Relaxed structures: Ge2SnSiO8

In Ge2SnSiO8, every Ge atom was replaced by Ti or Zr. Each began in the structure of Ge2SnSiO8, and the atoms and the lattice relaxed within its symmetry.

Ge2SnSiO8 (Pmmm), relaxed in PBEsol (VASP):
{"group": "Pmmm", "cell": {"a": 2.921, "b": 6.337, "c": 6.342}, "sites": [["Ge", "1d", 0.5, 0, 0.5], ["Ge", "1f", 0.5, 0.5, 0], ["O", "2m", 0, 0.2975, 0], ["O", "2n", 0, 0.1831, 0.5], ["O", "2s", 0.5, 0, 0.1831], ["O", "2t", 0.5, 0.5, 0.2887], ["Si", "1a", 0, 0, 0], ["Sn", "1g", 0, 0.5, 0.5]]}

Zr2SnSiO8 (Pmmm), unstable to distortion according to a learned potential, relaxed in PBEsol (VASP):
{"group": "Pmmm", "cell": {"a": 3.102, "b": 6.585, "c": 6.744}, "sites": [["O", "2m", 0, 0.2804, 0], ["O", "2n", 0, 0.1976, 0.5], ["O", "2s", 0.5, 0, 0.1759], ["O", "2t", 0.5, 0.5, 0.3035], ["Si", "1a", 0, 0, 0], ["Sn", "1g", 0, 0.5, 0.5], ["Zr", "1d", 0.5, 0, 0.5], ["Zr", "1f", 0.5, 0.5, 0]]}

Zr2SnSiO8 (Pmmm), held on the lattice of Ge2SnSiO8, relaxed in PBEsol (VASP):
{"group": "Pmmm", "cell": {"a": 2.921, "b": 6.337, "c": 6.342}, "sites": [["O", "2m", 0, 0.2751, 0], ["O", "2n", 0, 0.2019, 0.5], ["O", "2s", 0.5, 0, 0.1773], ["O", "2t", 0.5, 0.5, 0.3019], ["Si", "1a", 0, 0, 0], ["Sn", "1g", 0, 0.5, 0.5], ["Zr", "1d", 0.5, 0, 0.5], ["Zr", "1f", 0.5, 0.5, 0]]}
